Relaxed structures: Ge3C

In Ge3C, every Ge atom was replaced by Si or Sn. Each began in the structure of Ge3C, and the atoms and the lattice relaxed within its symmetry.

Ge3C (Imm2), relaxed in r2SCAN+SOC (our DFT code):
{"group": "Imm2", "cell": {"a": 3.636, "b": 11.968, "c": 6.333}, "sites": [["C", "4d", 0, 0.068, 0.6608], ["Ge", "4d", 0, 0.1573, 0.3699], ["Ge", "4d", 0, 0.3645, 0.2996], ["Ge", "4d", 0, 0.4035, 0.6696]]}

Ge3C (Imm2), relaxed in HSE06 (our DFT code):
{"group": "Imm2", "cell": {"a": 3.611, "b": 11.952, "c": 6.349}, "sites": [["C", "4d", 0, 0.4311, 0.3399], ["Ge", "4d", 0, 0.0965, 0.3312], ["Ge", "4d", 0, 0.1356, 0.7001], ["Ge", "4d", 0, 0.3433, 0.6289]]}

Ge3C (Imm2), relaxed in LDA (CP2K):
{"group": "Imm2", "cell": {"a": 3.571, "b": 11.791, "c": 6.233}, "sites": [["C", "4d", 0, 0.4327, 0.339], ["Ge", "4d", 0, 0.0966, 0.3307], ["Ge", "4d", 0, 0.1352, 0.7015], ["Ge", "4d", 0, 0.3423, 0.6288]]}

Si3C (Imm2), relaxed in r2SCAN (our DFT code):
{"group": "Imm2", "cell": {"a": 3.414, "b": 11.514, "c": 6.093}, "sites": [["C", "4d", 0, 0.0765, 0.3386], ["Si", "4d", 0, 0.1578, 0.6272], ["Si", "4d", 0, 0.362, 0.7006], ["Si", "4d", 0, 0.4035, 0.3336]]}

Si3C (Imm2), relaxed in r2SCAN+SOC (our DFT code):
{"group": "Imm2", "cell": {"a": 3.414, "b": 11.513, "c": 6.092}, "sites": [["C", "4d", 0, 0.4235, 0.3386], ["Si", "4d", 0, 0.0965, 0.3336], ["Si", "4d", 0, 0.138, 0.7006], ["Si", "4d", 0, 0.3422, 0.6272]]}

Si3C (Imm2), relaxed in HSE06 (our DFT code):
{"group": "Imm2", "cell": {"a": 3.414, "b": 11.452, "c": 6.083}, "sites": [["C", "4d", 0, 0.0753, 0.6613], ["Si", "4d", 0, 0.1573, 0.3726], ["Si", "4d", 0, 0.3625, 0.2993], ["Si", "4d", 0, 0.4032, 0.6668]]}

Si3C (Imm2), relaxed in LDA (CP2K):
{"group": "Imm2", "cell": {"a": 3.349, "b": 11.367, "c": 6.043}, "sites": [["C", "4d", 0, 0.4261, 0.6616], ["Si", "4d", 0, 0.0968, 0.6646], ["Si", "4d", 0, 0.1376, 0.2974], ["Si", "4d", 0, 0.3415, 0.3765]]}

Sn3C (Imm2), unstable to distortion according to a learned potential, relaxed in r2SCAN (our DFT code):
{"group": "Imm2", "cell": {"a": 3.511, "b": 14.837, "c": 8.031}, "sites": [["C", "4d", 0, 0.0442, 0.2639], ["Sn", "4d", 0, 0.177, 0.6153], ["Sn", "4d", 0, 0.3645, 0.7447], ["Sn", "4d", 0, 0.4046, 0.376]]}

Sn3C (Imm2), unstable to distortion according to a learned potential, relaxed in PBEsol (our DFT code):
{"group": "Imm2", "cell": {"a": 3.469, "b": 14.682, "c": 7.905}, "sites": [["C", "4d", 0, 0.0448, 0.2651], ["Sn", "4d", 0, 0.1784, 0.6045], ["Sn", "4d", 0, 0.3623, 0.7547], ["Sn", "4d", 0, 0.403, 0.3756]]}

Sn3C (Imm2), unstable to distortion according to a learned potential, relaxed in r2SCAN+SOC (our DFT code):
{"group": "Imm2", "cell": {"a": 3.514, "b": 14.827, "c": 8.026}, "sites": [["C", "4d", 0, 0.4558, 0.2638], ["Sn", "4d", 0, 0.0955, 0.3759], ["Sn", "4d", 0, 0.1354, 0.7446], ["Sn", "4d", 0, 0.3228, 0.6157]]}

Sn3C (Imm2), unstable to distortion according to a learned potential, relaxed in HSE06 (our DFT code):
{"group": "Imm2", "cell": {"a": 3.493, "b": 14.838, "c": 8.01}, "sites": [["C", "4d", 0, 0.0441, 0.7345], ["Sn", "4d", 0, 0.1785, 0.3841], ["Sn", "4d", 0, 0.3653, 0.257], ["Sn", "4d", 0, 0.4042, 0.6245]]}

Sn3C (Imm2), unstable to distortion according to a learned potential, relaxed in LDA (CP2K):
{"group": "Imm2", "cell": {"a": 3.45, "b": 14.509, "c": 7.801}, "sites": [["C", "4d", 0, 0.4546, 0.2665], ["Sn", "4d", 0, 0.0956, 0.3744], ["Sn", "4d", 0, 0.1353, 0.7483], ["Sn", "4d", 0, 0.3206, 0.6108]]}

Si3C (Imm2), held on the lattice of Ge3C, relaxed in r2SCAN (our DFT code):
{"group": "Imm2", "cell": {"a": 3.638, "b": 11.967, "c": 6.333}, "sites": [["C", "4d", 0, 0.0775, 0.3411], ["Si", "4d", 0, 0.1544, 0.634], ["Si", "4d", 0, 0.3616, 0.6957], ["Si", "4d", 0, 0.4045, 0.3292]]}

Si3C (Imm2), held on the lattice of Ge3C, relaxed in PBEsol (our DFT code):
{"group": "Imm2", "cell": {"a": 3.717, "b": 11.789, "c": 6.277}, "sites": [["C", "4d", 0, 0.4274, 0.6589], ["Si", "4d", 0, 0.0978, 0.6725], ["Si", "4d", 0, 0.1362, 0.3001], ["Si", "4d", 0, 0.3457, 0.3685]]}

Si3C (Imm2), held on the lattice of Ge3C, relaxed in r2SCAN+SOC (our DFT code):
{"group": "Imm2", "cell": {"a": 3.636, "b": 11.964, "c": 6.333}, "sites": [["C", "4d", 0, 0.4225, 0.3411], ["Si", "4d", 0, 0.0955, 0.3292], ["Si", "4d", 0, 0.1385, 0.6957], ["Si", "4d", 0, 0.3456, 0.634]]}

Si3C (Imm2), held on the lattice of Ge3C, relaxed in HSE06 (our DFT code):
{"group": "Imm2", "cell": {"a": 3.611, "b": 11.949, "c": 6.348}, "sites": [["C", "4d", 0, 0.4246, 0.3409], ["Si", "4d", 0, 0.0954, 0.3296], ["Si", "4d", 0, 0.1376, 0.6959], ["Si", "4d", 0, 0.3458, 0.6336]]}

Si3C (Imm2), held on the lattice of Ge3C, relaxed in LDA (CP2K):
{"group": "Imm2", "cell": {"a": 3.571, "b": 11.791, "c": 6.233}, "sites": [["C", "4d", 0, 0.4267, 0.6594], ["Si", "4d", 0, 0.0959, 0.67], ["Si", "4d", 0, 0.137, 0.3017], ["Si", "4d", 0, 0.3451, 0.3689]]}
